Computed properties of Pb2Cd2Sn4Te3S5 (Cm)

This crystal was derived from PbCdSn2Se4 (P2/m) by rearranging the Cd and Sn atoms into a pattern of space group Imma, then replacing Se by Te, then replacing 62.5% of the Te by S in an ordered pattern.

Method
PBEsol: plane-wave DFT (VASP), gave the structure
PET-OMat-S: machine-learned potential, relaxed for itself

Computing times, on virtual CPUs of a shared Intel Xeon server
Method | k-points | One run
PBEsol (VASP) | 4×4×4 | 3.4 min on 6 CPUs
r2SCAN (VASP) | 4×4×4 | 4.6 min on 8 CPUs
TM (VASP) | 4×4×4 | 27 min on 8 CPUs
HSE06 (VASP) | 4×4×4 | 38 min on 16 CPUs
PET-OMat-S | n/a | under 1 s on 1 CPU
One run is the wall time to compute the 16-atom cell from scratch, at fixed geometry with those k-points, plus any analysis of its bands, orbitals and charges, which differs between methods. HSE06 (VASP) takes its exact exchange from every second k-point along each axis.

The formation energy's elemental references include the S8 molecule.

Properties
Property | PBEsol | PET-OMat-S
Formation energy (eV/atom) | −0.389 | −0.401
Volume per atom (Å³) | 26.77 | 28.84
Bulk modulus (GPa) | n/a | 31

It has no band gap in PBEsol.

Stability
At 0 K, PET-OMat-S finds no imaginary vibration at the zone centre. Its PBEsol energy of mixing from PbCdSn2Te4 and PbCdSn2S4 in the Imma structure is +17 meV/atom.

Structure
The crystal is monoclinic (Cm). Its primitive cell in POSCAR format:
Pb2Cd2Sn4Te3S5
1.0
-7.5651 4.2419 0.24
-7.4368 -4.0317 0.1504
4.7374 0 6.7809
S Te Cd Sn Pb
5 3 2 4 2
Direct
0.26 0.2344 0.7361
0.2639 0.7374 0.2431
0.7909 0.2692 0.2771
0.2639 0.7374 0.7359
0.7909 0.2692 0.7608
0.7344 0.7954 0.7538
0.7419 0.7686 0.2441
0.292 0.2438 0.2568
0.4402 0.9733 0.4588
0.4402 0.9733 0.9324
0.994 0.4872 0.4856
0.994 0.4872 0.9733
0.9962 0.0134 0.4937
0.5041 0.5156 0.4987
0.0072 0.0134 0.9992
0.4861 0.4812 0.9726